Orthorhombic YFeGe3 from first principles

The starting structure is that of YNiSi3 (Cmmm), with Ni replaced by Fe, and Si replaced by Ge.

VASP relaxed the atoms and the lattice in PBE, with PBE PAW potentials (Fe_pv, Ge_d, Y_sv), a 520 eV cutoff, Gaussian smearing of 0.1 eV and 6×7×6 k-points along the computed cell's own vectors. The spins are collinear and spin–orbit coupling is left out, so no moment has an orbital part. An atom's moment is the part within a sphere round it, so the atoms' moments needn't add up to the cell's.

Computing times, on virtual CPUs of a shared Intel Xeon server
Method | k-points | Work | Runs | Total CPU time
PBE (VASP) | 6×7×6 | 1 cell of 10 atoms, relaxed | 7 | 9.7 h
A total includes any relaxation, mostly from another method's geometry, and further runs for band edges, spin states, other properties or references, whose cells and meshes can differ.

The PBE formation energy is against the pure elements, each relaxed by the same method, and has no fitted corrections. In a test on known compounds, such values lay typically 0.05 eV per atom from measured enthalpies, and over 0.18 in one case of ten. It doesn't show whether the crystal is stable against other compounds.

The crystal is orthorhombic, Cmmm (No. 65), with a = 4.170 Å, b = 21.552 Å, c = 4.139 Å. These and the sites are of the conventional cell, and the computed one has 10 atoms.

Element | Site | Position | Spin moment in PBE (μB)
Fe | 4i | 0, 0.1080, 0 | 0.00
Ge | 4i | 0, 0.4404, 0 | 0.00
Ge | 4i | 0, 0.2137, 0 | 0.00
Ge | 4j | 0, 0.0592, 1/2 | 0.00
Y | 4j | 0, 0.3296, 1/2 | 0.00

Net spin moment of the 10-atom cell: PBE gives 0.00 μB
Formation energy: PBE gives −0.432 eV/atom
Volume: PBE gives 18.60 Å³ per atom

In PBE the state given has no atom with a moment of 0.1 μB or more, and no gap or one of under 0.1 eV. Its spins started with sizes of 3 μB on Fe. The crystal was first relaxed from a start with parallel spins, and two other patterns of signs were then tried at that geometry. Both ended with much the same moments as the first. An order that wasn't tried may lie lower. The relaxation kept the symmetry of the atoms and their starting spins. Any distortions of under 0.02 Å were then averaged out.